Relaxed structures: Ti2TaSiGe5

In Ti2TaSiGe5, every Ta atom was replaced by Zr, Nb or Mo. Each began in the structure of Ti2TaSiGe5, and the atoms and the lattice relaxed within its symmetry.

Ti2ZrSiGe5 (C2), relaxed in PBEsol:
{"group": "C2", "cell": {"a": 4.953, "b": 8.526, "c": 6.817, "beta": 90.09}, "sites": [["Ge", "2a", 0, 0.6648, 0], ["Ge", "4c", 0.2428, 0.4129, 0.3355], ["Ge", "4c", 0.2473, 0.5849, 0.659], ["Si", "2a", 0, 0.3368, 0], ["Ti", "4c", 0.2484, 0.251, 0.6702], ["Zr", "2a", 0, 0.0008, 0]]}

Ti2ZrSiGe5 (C2), relaxed in HSE06:
{"group": "C2", "cell": {"a": 4.98, "b": 8.566, "c": 6.82, "beta": 90.08}, "sites": [["Ge", "2a", 0, 0.664, 0], ["Ge", "4c", 0.2418, 0.4129, 0.3358], ["Ge", "4c", 0.2459, 0.5849, 0.6585], ["Si", "2a", 0, 0.3375, 0], ["Ti", "4c", 0.2478, 0.251, 0.6705], ["Zr", "2a", 0, 0.0008, 0]]}

Ti2NbSiGe5 (C2), relaxed in PBEsol:
{"group": "C2", "cell": {"a": 4.87, "b": 8.414, "c": 6.73, "beta": 90.04}, "sites": [["Ge", "2a", 0, 0.6673, 0], ["Ge", "4c", 0.2413, 0.4148, 0.3317], ["Ge", "4c", 0.2458, 0.5832, 0.6632], ["Nb", "2a", 0, 0.0011, 0], ["Si", "2a", 0, 0.3348, 0], ["Ti", "4c", 0.2481, 0.2505, 0.6694]]}

Ti2NbSiGe5 (C2), relaxed in HSE06:
{"group": "C2", "cell": {"a": 4.887, "b": 8.443, "c": 6.731, "beta": 90.04}, "sites": [["Ge", "2a", 0, 0.6672, 0], ["Ge", "4c", 0.2402, 0.4153, 0.3315], ["Ge", "4c", 0.2439, 0.5827, 0.6634], ["Nb", "2a", 0, 0.0014, 0], ["Si", "2a", 0, 0.335, 0], ["Ti", "4c", 0.2469, 0.2503, 0.6697]]}

Ti2MoSiGe5 (C2), relaxed in PBEsol:
{"group": "C2", "cell": {"a": 4.825, "b": 8.362, "c": 6.659, "beta": 90.0}, "sites": [["Ge", "2a", 0, 0.3306, 0], ["Ge", "4c", 0.24, 0.5841, 0.6715], ["Ge", "4c", 0.2443, 0.4178, 0.3336], ["Mo", "2a", 0, 0.999, 0], ["Si", "2a", 0, 0.6677, 0], ["Ti", "4c", 0.2481, 0.7495, 0.3317]]}

Ti2MoSiGe5 (C2), relaxed in HSE06:
{"group": "C2", "cell": {"a": 4.839, "b": 8.392, "c": 6.65, "beta": 90.0}, "sites": [["Ge", "2a", 0, 0.3305, 0], ["Ge", "4c", 0.2388, 0.5834, 0.6721], ["Ge", "4c", 0.2424, 0.4184, 0.3331], ["Mo", "2a", 0, 0.9987, 0], ["Si", "2a", 0, 0.6679, 0], ["Ti", "4c", 0.2471, 0.7496, 0.3316]]}
